Al4PAsSb2 (I-42m)

This crystal was derived from B4PAsSb2 (I-42m; itself made from BP by substitution) by replacing B by Al.

How was it computed?
PBEsol: plane-wave DFT (VASP), gave the structure
HSE06@PBE: hybrid DFT (GPAW), at the PBEsol geometry

Computing times, on virtual CPUs of a shared Intel Xeon server
Method | k-points | One run
PBEsol (VASP) | 7×7×7 | not given
MS2 (GPAW) | 7×7×7 | 5.8 min on 8 CPUs
HSE06@PBE (GPAW) | 4×4×4 | 3.2 min on 4 CPUs
One run is the wall time to compute the 8-atom cell from scratch, at fixed geometry with those k-points, plus any analysis of its bands, orbitals and charges, which differs between methods.

The formation energy's elemental references include orthorhombic P. For the thermal conductivity, force constants were fitted to randomly displaced supercells, with k-meshes of their own, for the phonons' Boltzmann equation with three-phonon, four-phonon and isotope scattering. The crystal is perfect, ordered and at its 0 K volume, and conduction by electrons is left out. With PBEsol, half of 51 measured crystals came within a fifth and nine in ten within a factor of 1.7, not counting the softest and most anharmonic, for which no value is given. A random alloy can conduct several times less than an ordered one. A learned potential lacks long-range dipole forces, and is typically 10 to 25% from DFT.

Where are the atoms?
The crystal is tetragonal (I-42m). Its primitive cell in POSCAR format:
Al4PAsSb2
1.0
-2.9326 2.9326 5.8774
2.9326 -2.9326 5.8774
2.9326 2.9326 -5.8774
Al P As Sb
4 1 1 2
Direct
0.8564 0.3696 0
0.3696 0.8564 0
0.6304 0.6304 0.4868
0.1436 0.1436 0.5132
0.5 0.5 0
0 0 0
0.75 0.25 0.5
0.25 0.75 0.5

What is known of its stability?
At 0 K, PBEsol finds no imaginary vibration at the zone centre.

What does the calculation predict?
Property | PBEsol | HSE06@PBE
Band gap (eV) | 0.58 | 1.26
Formation energy (eV/atom) | −0.258 | n/a
Volume per atom (Å³) | 25.27 | n/a
Mean lattice thermal conductivity at 300 K (W/(m K)) | 28.4 | n/a

In PBEsol the gap is direct. MS2 in the program GPAW disagrees on the formation energy, giving −0.406 eV/atom.